Relaxed structures: Nb3Ni2

One point defect at a time was put into Nb3Ni2: Ni vacancy; Nb vacancy (14-fold site); Ni-on-Nb antisite (14-fold site). The perfect cell has 25 atoms. Its lattice was held, and the atoms relaxed.

Nb3Ni2 (I4/mmm), relaxed in PBEsol:
{"group": "I4/mmm", "cell": {"a": 3.187, "c": 14.547}, "sites": [["Nb", "2a", 0, 0, 0], ["Nb", "4e", 0, 0, 0.3844], ["Ni", "4e", 0, 0, 0.2048]]}

A neutral Ni vacancy in Nb3Ni2 (I4/mmm), 25-atom cell, relaxed in r2SCAN:
{"group": "I4", "cell": {"a": 7.165, "c": 14.7}, "sites": [["Nb", "2a", 0, 0, 0.0151], ["Nb", "2a", 0, 0, 0.4006], ["Nb", "2a", 0, 0, 0.7767], ["Nb", "8c", 0.097, 0.299, 0.9003], ["Nb", "8c", 0.0972, 0.2966, 0.5176], ["Nb", "8c", 0.1011, 0.2992, 0.284], ["Ni", "2a", 0, 0, 0.1955], ["Ni", "8c", 0.1003, 0.3108, 0.6954], ["Ni", "8c", 0.1046, 0.2969, 0.1045]]}

A neutral Ni vacancy in Nb3Ni2 (I4/mmm), 25-atom cell, relaxed in PBEsol:
{"group": "I4", "cell": {"a": 7.126, "c": 14.547}, "sites": [["Nb", "2a", 0, 0, 0.2141], ["Nb", "2a", 0, 0, 0.6007], ["Nb", "2a", 0, 0, 0.9776], ["Nb", "8c", 0.0972, 0.2992, 0.1003], ["Nb", "8c", 0.0973, 0.2961, 0.7168], ["Nb", "8c", 0.1005, 0.2994, 0.4847], ["Ni", "2a", 0, 0, 0.3953], ["Ni", "8c", 0.1003, 0.3079, 0.8953], ["Ni", "8c", 0.1036, 0.2975, 0.3046]]}

A neutral Nb vacancy (14-fold site) in Nb3Ni2 (I4/mmm), 25-atom cell, relaxed in r2SCAN:
{"group": "I4/m", "cell": {"a": 7.165, "c": 14.7}, "sites": [["Nb", "4e", 0, 0, 0.3829], ["Nb", "8h", 0.0878, 0.3007, 0.5], ["Nb", "16i", 0.0973, 0.2898, 0.1145], ["Ni", "4e", 0, 0, 0.2051], ["Ni", "16i", 0.0936, 0.3035, 0.2955]]}

A neutral Nb vacancy (14-fold site) in Nb3Ni2 (I4/mmm), 25-atom cell, relaxed in PBEsol:
{"group": "I4/m", "cell": {"a": 7.126, "c": 14.547}, "sites": [["Nb", "4e", 0, 0, 0.3842], ["Nb", "8h", 0.0904, 0.3008, 0.5], ["Nb", "16i", 0.0975, 0.2903, 0.1136], ["Ni", "4e", 0, 0, 0.2054], ["Ni", "16i", 0.0945, 0.3033, 0.2953]]}

A neutral Ni-on-Nb antisite (14-fold site) in Nb3Ni2 (I4/mmm), 25-atom cell, relaxed in r2SCAN:
{"group": "I4/m", "cell": {"a": 7.165, "c": 14.7}, "sites": [["Nb", "4e", 0, 0, 0.3853], ["Nb", "8h", 0.0997, 0.3019, 0.5], ["Nb", "16i", 0.0971, 0.2958, 0.1155], ["Ni", "2a", 0, 0, 0], ["Ni", "4e", 0, 0, 0.2038], ["Ni", "16i", 0.0975, 0.2998, 0.2949]]}

A neutral Ni-on-Nb antisite (14-fold site) in Nb3Ni2 (I4/mmm), 25-atom cell, relaxed in PBEsol:
{"group": "I4/m", "cell": {"a": 7.126, "c": 14.547}, "sites": [["Nb", "4e", 0, 0, 0.3858], ["Nb", "8h", 0.1012, 0.3019, 0.5], ["Nb", "16i", 0.0976, 0.2961, 0.1146], ["Ni", "2a", 0, 0, 0], ["Ni", "4e", 0, 0, 0.204], ["Ni", "16i", 0.0978, 0.2999, 0.2947]]}
